Relaxed structures: Mg2Y3CrS8

One point defect at a time was put into Mg2Y3CrS8: Mg vacancy; S vacancy (next to 1 Mg and 3 Y); H interstitial. The perfect cell has 28 atoms. Its lattice was held, and the atoms relaxed.

Mg2Y3CrS8 (R-3m), spin-polarized, relaxed in r2SCAN:
{"group": "R-3m", "cell": {"a": 7.757, "c": 18.711}, "sites": [["Cr", "3a", 0, 0, 0], ["Mg", "6c", 0, 0, 0.3742], ["S", "6c", 0, 0, 0.2455], ["S", "18h", 0.0266, 0.5133, 0.7438], ["Y", "9d", 0, 0.5, 0.5]]}

Mg2Y3CrS8 (R-3m), spin-polarized, relaxed in PBEsol:
{"group": "R-3m", "cell": {"a": 7.689, "c": 18.496}, "sites": [["Cr", "3a", 0, 0, 0], ["Mg", "6c", 0, 0, 0.3749], ["S", "6c", 0, 0, 0.2454], ["S", "18h", 0.0291, 0.5145, 0.7429], ["Y", "9d", 0, 0.5, 0.5]]}

Mg2Y3CrS8 (R-3m), spin-polarized, relaxed in r2SCAN+rVV10:
{"group": "R-3m", "cell": {"a": 7.732, "c": 18.638}, "sites": [["Cr", "3a", 0, 0, 0], ["Mg", "6c", 0, 0, 0.3745], ["S", "6c", 0, 0, 0.2457], ["S", "18h", 0.0263, 0.5132, 0.7436], ["Y", "9d", 0, 0.5, 0.5]]}

A neutral Mg vacancy in Mg2Y3CrS8 (R-3m), 28-atom cell, spin-polarized, relaxed in r2SCAN:
27
Lattice="-7.7575 0 0 3.8787 -6.7182 0 0 4.4788 12.4738" pbc="T T T"
Mg -3.879 -2.239 0.764
S -3.879 -4.669 1.416
S -5.983 -1.024 1.416
S -1.774 -1.024 1.416
S 0 -4.479 1.672
Y 0 -2.209 3.179
Y -5.844 1.104 3.179
Y -1.913 1.104 3.179
S 0 0 4.626
S -1.788 -3.446 4.814
S 1.788 -3.446 4.814
S -3.879 0.175 4.814
Mg -3.879 -2.239 5.448
Cr -3.879 2.239 6.502
S 0 -2.498 7.599
S -5.594 1.249 7.599
S -2.163 1.249 7.599
S -3.879 -2.239 7.865
Y -1.933 -3.363 9.321
Y 1.933 -3.363 9.321
Y -3.879 0.007 9.321
S -3.879 2.239 10.813
S -2.086 -1.204 10.992
S 2.086 -1.204 10.992
S 0 2.409 10.992
Mg 0 0 11.741
Cr -3.879 -2.239 12.458

A neutral Mg vacancy in Mg2Y3CrS8 (R-3m), 28-atom cell, spin-polarized, relaxed in PBEsol:
27
Lattice="-7.6891 0 0 3.8446 -6.659 0 0 4.4393 12.3307" pbc="T T T"
Mg -3.845 -2.22 0.768
S -3.845 -4.654 1.377
S -5.953 -1.002 1.377
S -1.736 -1.002 1.377
S 0 -4.439 1.669
Y 0 -2.186 3.149
Y -5.796 1.093 3.149
Y -1.893 1.093 3.149
S 0 0 4.6
S -1.748 -3.43 4.781
S 1.748 -3.43 4.781
S -3.845 0.201 4.781
Mg -3.845 -2.22 5.36
Cr -3.845 2.22 6.447
S 0 -2.487 7.485
S -5.536 1.243 7.485
S -2.154 1.243 7.485
S -3.845 -2.22 7.774
Y -1.917 -3.332 9.214
Y 1.917 -3.332 9.214
Y -3.845 0.006 9.214
S -3.845 2.22 10.682
S -2.082 -1.202 10.876
S 2.082 -1.202 10.876
S 0 2.405 10.876
Mg 0 0 11.615
Cr -3.845 -2.22 12.301

A neutral Mg vacancy in Mg2Y3CrS8 (R-3m), 28-atom cell, spin-polarized, relaxed in r2SCAN+rVV10:
27
Lattice="-7.7319 0 0 3.8659 -6.696 0 0 4.464 12.425" pbc="T T T"
Mg -3.866 -2.232 0.767
S -3.866 -4.653 1.412
S -5.962 -1.022 1.412
S -1.77 -1.022 1.412
S 0 -4.464 1.663
Y 0 -2.201 3.17
Y -5.826 1.1 3.17
Y -1.906 1.1 3.17
S 0 0 4.634
S -1.782 -3.435 4.801
S 1.782 -3.435 4.801
S -3.866 0.175 4.801
Mg -3.866 -2.232 5.42
Cr -3.866 2.232 6.469
S 0 -2.476 7.564
S -5.588 1.238 7.564
S -2.144 1.238 7.564
S -3.866 -2.232 7.827
Y -1.925 -3.352 9.278
Y 1.925 -3.352 9.278
Y -3.866 0.009 9.278
S -3.866 2.232 10.773
S -2.079 -1.201 10.952
S 2.079 -1.201 10.952
S 0 2.401 10.952
Mg 0 0 11.687
Cr -3.866 -2.232 12.406

A neutral S vacancy (next to 1 Mg and 3 Y) in Mg2Y3CrS8 (R-3m), 28-atom cell, spin-polarized, relaxed in r2SCAN:
27
Lattice="-7.7575 0 0 3.8787 -6.7182 0 0 4.4788 12.4738" pbc="T T T"
Cr 0 0 0.023
Mg -3.879 -2.239 0.788
S -3.879 -4.665 1.509
S -5.979 -1.027 1.509
S -1.778 -1.027 1.509
S 0 -4.479 1.721
Y 0 -2.225 3.186
Y -5.83 1.113 3.186
Y -1.927 1.113 3.186
S -1.798 -3.44 4.818
S 1.798 -3.44 4.818
S -3.879 0.163 4.818
Mg -3.879 -2.239 5.49
Cr -3.879 2.239 6.297
Mg 0 0 6.431
S 0 -2.396 7.639
S -5.683 1.198 7.639
S -2.075 1.198 7.639
S -3.879 -2.239 7.885
Y -1.932 -3.364 9.332
Y 1.932 -3.364 9.332
Y -3.879 0.009 9.332
S -3.879 2.239 10.838
S -2.104 -1.215 11.047
S 2.104 -1.215 11.047
S 0 2.429 11.047
Mg 0 0 11.74

A neutral S vacancy (next to 1 Mg and 3 Y) in Mg2Y3CrS8 (R-3m), 28-atom cell, spin-polarized, relaxed in PBEsol:
27
Lattice="-7.6891 0 0 3.8446 -6.659 0 0 4.4393 12.3307" pbc="T T T"
Cr 0 0 0.027
Mg -3.845 -2.22 0.795
S -3.845 -4.642 1.486
S -5.942 -1.009 1.486
S -1.747 -1.009 1.486
S 0 -4.439 1.711
Y 0 -2.211 3.156
Y -5.774 1.105 3.156
Y -1.915 1.105 3.156
S -1.767 -3.419 4.786
S 1.767 -3.419 4.786
S -3.845 0.18 4.786
Mg -3.845 -2.22 5.414
Cr -3.845 2.22 6.238
Mg 0 0 6.295
S 0 -2.382 7.534
S -5.626 1.191 7.534
S -2.063 1.191 7.534
S -3.845 -2.22 7.796
Y -1.912 -3.336 9.218
Y 1.912 -3.336 9.218
Y -3.845 0.012 9.218
S -3.845 2.22 10.713
S -2.103 -1.214 10.937
S 2.103 -1.214 10.937
S 0 2.428 10.937
Mg 0 0 11.589

A neutral S vacancy (next to 1 Mg and 3 Y) in Mg2Y3CrS8 (R-3m), 28-atom cell, spin-polarized, relaxed in r2SCAN+rVV10:
27
Lattice="-7.7319 0 0 3.8659 -6.696 0 0 4.464 12.425" pbc="T T T"
Cr 0 0 0.023
Mg -3.866 -2.232 0.791
S -3.866 -4.647 1.5
S -5.958 -1.024 1.5
S -1.774 -1.024 1.5
S 0 -4.464 1.713
Y 0 -2.216 3.175
Y -5.813 1.108 3.175
Y -1.919 1.108 3.175
S -1.793 -3.429 4.805
S 1.793 -3.429 4.805
S -3.866 0.161 4.805
Mg -3.866 -2.232 5.463
Cr -3.866 2.232 6.274
Mg 0 0 6.397
S 0 -2.38 7.607
S -5.671 1.19 7.607
S -2.061 1.19 7.607
S -3.866 -2.232 7.85
Y -1.925 -3.352 9.295
Y 1.925 -3.352 9.295
Y -3.866 0.009 9.295
S -3.866 2.232 10.8
S -2.096 -1.21 11.008
S 2.096 -1.21 11.008
S 0 2.42 11.008
Mg 0 0 11.689

A neutral H interstitial in Mg2Y3CrS8 (R-3m), 28-atom cell, spin-polarized, relaxed in r2SCAN:
29
Lattice="-7.7575 0 0 3.8787 -6.7182 0 0 4.4788 12.4738" pbc="T T T"
Mg -3.879 -2.495 0.854
S -5.842 -1.047 1.406
S -1.915 -1.047 1.406
S -3.879 -4.783 1.489
S 0 -4.528 1.567
Y 0 -2.276 3.028
Y -5.789 1.074 3.167
Y -1.968 1.074 3.167
S 0 -0.073 4.582
S -1.787 -3.438 4.721
S 1.787 -3.438 4.721
S -3.879 0.105 4.782
Mg -3.879 -2.271 5.41
Cr 0 -4.468 6.208
Mg 0 0.094 7.022
S 0 -2.304 7.64
S -5.661 1.247 7.717
S -2.096 1.247 7.717
S -3.879 -2.123 7.86
Y -1.897 -3.243 9.23
Y 1.897 -3.243 9.23
Y -3.879 0.082 9.426
S -3.879 2.434 10.899
S -2.072 -1.177 11.003
S 2.072 -1.177 11.003
S 0 2.555 10.971
H 0 1.384 11.636
Mg 0 -1.775 12.259
Cr -3.879 -2.221 12.448

A neutral H interstitial in Mg2Y3CrS8 (R-3m), 28-atom cell, spin-polarized, relaxed in PBEsol:
29
Lattice="-7.6891 0 0 3.8446 -6.659 0 0 4.4393 12.3307" pbc="T T T"
Mg -3.845 -2.474 0.875
S -3.845 -4.762 1.442
S -5.806 -0.995 1.358
S -1.883 -0.995 1.358
S 0 -4.447 1.521
Y 0 -2.221 2.976
Y -5.74 1.111 3.127
Y -1.949 1.111 3.127
S 0 -0.046 4.519
S -1.755 -3.376 4.67
S 1.755 -3.376 4.67
S -3.845 0.173 4.757
Mg -3.845 -2.223 5.326
Cr 0 -4.421 6.134
Mg 0 0.071 6.955
S 0 -2.345 7.52
S -5.598 1.22 7.611
S -2.091 1.22 7.611
S -3.845 -2.114 7.771
Y -1.889 -3.249 9.128
Y 1.889 -3.249 9.128
Y -3.845 0.064 9.323
S -3.845 2.4 10.778
S -2.081 -1.195 10.899
S 2.081 -1.195 10.899
S 0 2.493 10.862
H 0 1.333 11.588
Mg 0 -1.806 12.139
Cr -3.845 -2.221 12.284

A neutral H interstitial in Mg2Y3CrS8 (R-3m), 28-atom cell, spin-polarized, relaxed in r2SCAN+rVV10:
29
Lattice="-7.7319 0 0 3.8659 -6.696 0 0 4.464 12.425" pbc="T T T"
Mg -3.866 -2.493 0.86
S -5.82 -1.042 1.393
S -1.912 -1.042 1.393
S -3.866 -4.773 1.477
S 0 -4.503 1.547
Y 0 -2.262 3.01
Y -5.769 1.076 3.153
Y -1.962 1.076 3.153
S 0 -0.069 4.567
S -1.782 -3.42 4.703
S 1.782 -3.42 4.703
S -3.866 0.11 4.769
Mg -3.866 -2.262 5.385
Cr 0 -4.451 6.183
Mg 0 0.094 7.002
S 0 -2.301 7.602
S -5.643 1.243 7.682
S -2.089 1.243 7.682
S -3.866 -2.113 7.826
Y -1.893 -3.232 9.198
Y 1.893 -3.232 9.198
Y -3.866 0.084 9.393
S -3.866 2.428 10.863
S 0 2.523 10.928
S -2.059 -1.164 10.961
S 2.059 -1.164 10.961
H 0 1.362 11.614
Mg 0 -1.79 12.218
Cr -3.866 -2.219 12.39
